Crystal record: MgCd2Zn2S5 (Cm)

The starting structure is that of CdS (F-43m), with 2/5 of the Cd replaced by Zn and 1/5 of the Cd replaced by Mg in one ordered arrangement.

Our DFT code relaxed the cell in HSE06, with our DFT code's soft PAW datasets, plane waves to 420 eV, Gaussian smearing of 0.02 eV. That geometry also served for the hybrid HISS+SOC (our DFT code). A copy was also relaxed with r2SCAN (our DFT code).

Computing times, on virtual CPUs of a shared AMD EPYC server
Method | k-points | One run
HSE06 (our DFT code) | 6×6×6 | 4.7 min on 8 CPUs
HSE06 (VASP) | 4×4×4 | not given
r2SCAN (our DFT code) | 6×6×6 | 3.3 min on 1 CPU
r2SCAN+D4 (our DFT code) | 6×6×6 | 2.3 min on 1 CPU
HISS+SOC (our DFT code) | 4×4×4 | 6 min on 8 CPUs
One run is the wall time to compute the 10-atom cell from scratch, at fixed geometry with those k-points, plus any analysis of its bands, orbitals and charges, which differs between methods. Semilocal runs correct the energies, forces and stresses of HSE06 (VASP) and HISS+SOC (our DFT code) for a coarse k-mesh, and a single run's time leaves them out.

The formation energy's elemental references include the S8 molecule. HISS is a doubly range-separated hybrid on PBE, with exact exchange only at middle range.

The crystal is monoclinic (Cm). Its primitive cell in POSCAR format:
MgCd2Zn2S5
1.0
0 -3.9854 0
-6.6421 1.9927 -0.0036
-1.8161 1.9927 -8.527
Mg S Zn Cd
1 5 2 2
Direct
0.8001 0.4076 0.1926
0.7866 0.1407 0.4324
0.3915 0.9345 0.8485
0.0066 0.7402 0.273
0.6084 0.5626 0.6542
0.2039 0.3688 0.039
0.6017 0.7948 0.4087
0.199 0.603 0.795
0.0032 0.9952 0.0112
0.3989 0.2025 0.5954

Mg has 4 S at 2.44 to 2.45 Å; Zn has 4 S at 2.34 to 2.38 Å; Cd has 4 S at 2.53 to 2.55 Å.

At 0 K, PBEsol in our DFT code finds no imaginary vibration at the zone centre.

Property | HSE06 | r2SCAN | HISS+SOC
Band gap (eV) | 2.84 | 2.28 | 3.32
Formation energy (eV/atom) | −1.007 | −1.050 | n/a
Volume per atom (Å³) | 22.57 | 22.34 | n/a
Harmonic-mean electron mass (m_e) | n/a | 0.202 | 0.218
Harmonic-mean hole mass (m_e) | n/a | 0.50 | 0.54

In HSE06 the gap is direct; the valence edge is mainly S p; the conduction edge is mainly S s, Cd s and Zn s.